Relaxed structures: Y6Au4AlGa

The Ga and Al atoms of Y6Au4AlGa were arranged in different patterns on the sites that they share. All patterns used one cell of 24 atoms with 4 of these sites, and the atoms and the lattice relaxed.

Y6Au4AlGa (Fmmm), relaxed in r2SCAN:
{"group": "Fmmm", "cell": {"a": 7.151, "b": 7.154, "c": 21.708}, "sites": [["Al", "4a", 0, 0, 0], ["Au", "8i", 0, 0, 0.1638], ["Au", "8i", 0, 0, 0.334], ["Ga", "4b", 0, 0, 0.5], ["Y", "8f", 0.25, 0.25, 0.25], ["Y", "16j", 0.25, 0.25, 0.0845]]}

Y6Au4AlGa (Fmmm), relaxed in PBEsol:
{"group": "Fmmm", "cell": {"a": 7.071, "b": 7.073, "c": 21.518}, "sites": [["Al", "4b", 0, 0, 0.5], ["Au", "8i", 0, 0, 0.1654], ["Au", "8i", 0, 0, 0.3362], ["Ga", "4a", 0, 0, 0], ["Y", "8f", 0.25, 0.25, 0.25], ["Y", "16j", 0.25, 0.25, 0.0843]]}

Y6Au4AlGa (Fmmm), relaxed in r2SCAN+D3(BJ)-ATM:
{"group": "Fmmm", "cell": {"a": 7.123, "b": 7.127, "c": 21.624}, "sites": [["Al", "4a", 0, 0, 0], ["Au", "8i", 0, 0, 0.1638], ["Au", "8i", 0, 0, 0.3341], ["Ga", "4b", 0, 0, 0.5], ["Y", "8f", 0.25, 0.25, 0.25], ["Y", "16j", 0.25, 0.25, 0.0843]]}

Y6Au4AlGa (Pmmm), relaxed in r2SCAN:
{"group": "Pmmm", "cell": {"a": 3.572, "b": 7.157, "c": 10.848}, "sites": [["Al", "1d", 0.5, 0, 0.5], ["Au", "2s", 0.5, 0, 0.1799], ["Au", "2t", 0.5, 0.5, 0.1613], ["Ga", "1h", 0.5, 0.5, 0.5], ["Y", "2m", 0, 0.2448, 0], ["Y", "4u", 0, 0.2545, 0.3312]]}

Y6Au4AlGa (Pmmm), relaxed in PBEsol:
{"group": "Pmmm", "cell": {"a": 3.533, "b": 7.076, "c": 10.753}, "sites": [["Al", "1d", 0.5, 0, 0.5], ["Au", "2s", 0.5, 0, 0.1802], ["Au", "2t", 0.5, 0.5, 0.1615], ["Ga", "1h", 0.5, 0.5, 0.5], ["Y", "2m", 0, 0.2443, 0], ["Y", "4u", 0, 0.2548, 0.3314]]}

Y6Au4AlGa (Pmmm), relaxed in r2SCAN+D3(BJ)-ATM:
{"group": "Pmmm", "cell": {"a": 3.559, "b": 7.128, "c": 10.805}, "sites": [["Al", "1d", 0.5, 0, 0.5], ["Au", "2s", 0.5, 0, 0.1799], ["Au", "2t", 0.5, 0.5, 0.1611], ["Ga", "1h", 0.5, 0.5, 0.5], ["Y", "2m", 0, 0.2445, 0], ["Y", "4u", 0, 0.2548, 0.3314]]}

Y6Au4AlGa (Cmmm), relaxed in r2SCAN:
{"group": "Cmmm", "cell": {"a": 7.156, "b": 21.693, "c": 3.575}, "sites": [["Al", "2c", 0, 0.5, 0.5], ["Au", "4j", 0, 0.1669, 0.5], ["Au", "4j", 0, 0.3373, 0.5], ["Ga", "2d", 0, 0, 0.5], ["Y", "4e", 0.25, 0.25, 0], ["Y", "8p", 0.2469, 0.0844, 0]]}

Y6Au4AlGa (Cmmm), relaxed in PBEsol:
{"group": "Cmmm", "cell": {"a": 7.08, "b": 21.496, "c": 3.535}, "sites": [["Al", "2c", 0, 0.5, 0.5], ["Au", "4j", 0, 0.1664, 0.5], ["Au", "4j", 0, 0.3374, 0.5], ["Ga", "2d", 0, 0, 0.5], ["Y", "4e", 0.25, 0.25, 0], ["Y", "8p", 0.2468, 0.0843, 0]]}

Y6Au4AlGa (Cmmm), relaxed in r2SCAN+D3(BJ)-ATM:
{"group": "Cmmm", "cell": {"a": 7.132, "b": 21.605, "c": 3.561}, "sites": [["Al", "2c", 0, 0.5, 0.5], ["Au", "4j", 0, 0.1669, 0.5], ["Au", "4j", 0, 0.3373, 0.5], ["Ga", "2d", 0, 0, 0.5], ["Y", "4e", 0.25, 0.25, 0], ["Y", "8p", 0.2468, 0.0843, 0]]}
